Crystal record: LiMnSnO4 (Imma)

The starting structure is Materials Project mp-755934.

VASP relaxed the atoms and the lattice in PBE+U, with PBE PAW potentials (Li_sv, O, Mn_pv, Sn_d), a 520 eV cutoff, Gaussian smearing of 0.05 eV, U = 3.9 eV on Mn d and 5×5×5 k-points along the computed cell's own vectors. r2SCAN was run once at that geometry, with no U, from the same starting spins. The spins are collinear and spin–orbit coupling is left out, so no moment has an orbital part. An atom's moment is the part within a sphere round it, so the atoms' moments needn't add up to the cell's. In a test, such moments on V to Ni lay typically 0.2 to 0.4 μB from measured ordered moments. In a test, a search of spin orders like the one below ended with antiparallel spins for three in four known antiferromagnets, and with parallel ones for seven in eight ferromagnets.

Computing times, on virtual CPUs of a shared server
Method | k-points | Work | Runs | Total CPU time
PBE+U (VASP) | 5×5×5 | 1 cell of 14 atoms, relaxed | 7 | 4.3 h
r2SCAN (VASP) | 5×5×5 | 1 cell of 14 atoms, fixed geometry | 1 | 24 min
A total includes any relaxation, mostly from another method's geometry, and further runs for band edges, spin states, other properties or references, whose cells and meshes can differ.

The PBE+U formation energy is against the pure elements, each relaxed by the same method but with no U on Mn. It includes the fitted corrections of Wang et al. (2021) that the Materials Project uses: −0.687 eV for each O and −1.668 eV for each Mn. In a test on known compounds, such values lay typically 0.05 eV per atom from measured enthalpies, and over 0.18 in one case of ten. It doesn't show whether the crystal is stable against other compounds.

Net spin moment of the 14-atom cell: PBE+U gives 0.00 μB, r2SCAN gives 0.00 μB
Formation energy: PBE+U gives −2.139 eV/atom
Volume: PBE+U gives 12.01 Å³ per atom

In PBE+U the state given has antiparallel spins that cancel, and a gap at the computed k-points. Its spins started with sizes of 5 μB on Mn. The crystal was first relaxed from a start with parallel spins, and two other patterns of signs were then tried at that geometry. The lower lay 24 meV per atom of Mn below the first state, so it was relaxed in its turn and is the one given. The first had parallel spins, with a net moment of 8.00 μB for this cell. An order that wasn't tried may lie lower. The relaxation kept the symmetry of the atoms and their starting spins. Any distortions of under 0.02 Å were then averaged out.

The crystal is orthorhombic (Imma). Its 14-atom cell in fractional coordinates:
a, b, c = 6.277, 6.277, 6.277 Å; α, β, γ = 124.03°, 120.53°, 86.12°
Li 0.1192 0.3692 0.75
Li 0.8808 0.6308 0.25
O 0.2504 0.7649 0.0145
O 0.2504 0.2359 0.4855
O 0.7496 0.7641 0.5145
O 0.7496 0.2351 0.9855
O 0.2703 0.2333 0.0369
O 0.6964 0.2333 0.4631
O 0.7297 0.7667 0.9631
O 0.3036 0.7667 0.5369
Mn 0.5 0.5 0.5
Mn 0.5 0 0
Sn 0 0 0
Sn 0.5 0 0.5

Spin moments in μB, in the same order of atoms:
PBE+U: 0.00 0.00 −0.03 0.03 0.03 −0.03 0.00 0.00 0.00 0.00 3.88 −3.88 0.00 0.00
r2SCAN: 0.00 0.00 −0.04 0.04 0.04 −0.04 0.00 0.00 0.00 0.00 3.75 −3.75 0.00 0.00